Crystal record: SrIrPdGa2 (I-4m2)

The starting structure is a calculated one from the Alexandria database (agm005021888).

How was it computed?
The DFT code relaxed the cell in PBEsol, with the DFT code's soft PAW datasets, plane waves to 420 eV, Gaussian smearing of 0.1 eV. A copy was also relaxed with the machine-learned potential PET-OMAD-S.

Computing times, on virtual CPUs of a shared AMD EPYC server
Method | k-points | One run
PBEsol | 9×9×9 | 64 s on 1 CPU
r2SCAN | 9×9×9 | 77 s on 1 CPU
HSE06 | 7×7×7 | 2 min on 4 CPUs
PET-OMAD-S | n/a | under 1 s on 1 CPU
PBEsol+DMFT (w2dynamics) | 10×10×10 | not given
One run is the wall time to compute the 5-atom cell from scratch, at fixed geometry with those k-points, plus any analysis of its bands, orbitals and charges, which differs between methods. DMFT's k-points and times are for primitive cells, which can have fewer atoms, and one run covers its bands and all the iterations of its loop.

The plasma energy is the unscreened one, from the bands' slopes on the Fermi surface, which was sampled on a fine grid of its own, and not on the k-mesh. It is not the plasmon's energy, which is shifted by transitions between bands. Among metals that have been measured, Drude fits to optical data mostly come within 10% of such values for simple and noble metals. They are up to about 40% lower for transition metals and their compounds, and lower still for strongly correlated ones. The mean over directions is a root mean square. Spin-orbit coupling can matter with Ir: in tests on metals with 5d elements, it lowered the plasma energy by 5% typically and 17% at most. The resistivity is only the part that phonons cause in a perfect, ordered crystal, by the Boltzmann equation with harmonic phonons and no thermal expansion. In tests, half of 74 compounds measured 1.1 to 2 times r2SCAN's value, or 1.2 to 2.1 times PBEsol's, in part from their defects. A quarter measured more, carbides often several times as much, and a few about a third less than was computed. Spin-orbit coupling is left out, and can matter with Ir: in tests with Ta, W, Re, Ir and Pt, leaving it out put the resistivity 4 to 36% low. The mean over directions is the inverse of the mean conductivity, and is near a polycrystal's value.

Where are the atoms?
The crystal is tetragonal (I-4m2). Its primitive cell in POSCAR format:
SrIrPdGa2
1.0
0 -4.2189 0
-4.2189 0 0
2.1095 -2.1095 -5.3256
Ga Sr Pd Ir
2 1 1 1
Direct
0.3728 0.6272 0.2544
0.6272 0.3728 0.7456
0 0 0
0.75 0.75 0.5
0.25 0.25 0.5

What is known of its stability?
At 0 K, PBEsol finds no imaginary vibration in a supercell of 135 atoms.

What does the calculation predict?
Formation energy (eV/atom): PBEsol gives −0.623, PET-OMAD-S gives −0.624
Volume per atom (Å³): PBEsol gives 18.96, PET-OMAD-S gives 19.02
Resistivity from phonons at 300 K (mean over directions), in μΩ cm: PBEsol gives 19.7
Drude plasma energy (mean over directions), in eV: PBEsol gives 4.31

It has no band gap in PBEsol. It has none in HSE06 either. Dynamical mean-field theory (PBEsol+DMFT in w2dynamics; U = 5.1 eV and J = 0.7 eV on Pd d) describes the paramagnet at 600 K. Such results depend on U and J. The paramagnet is a Fermi liquid. It has a mass enhancement of 1.0 and no large unscreened d moment.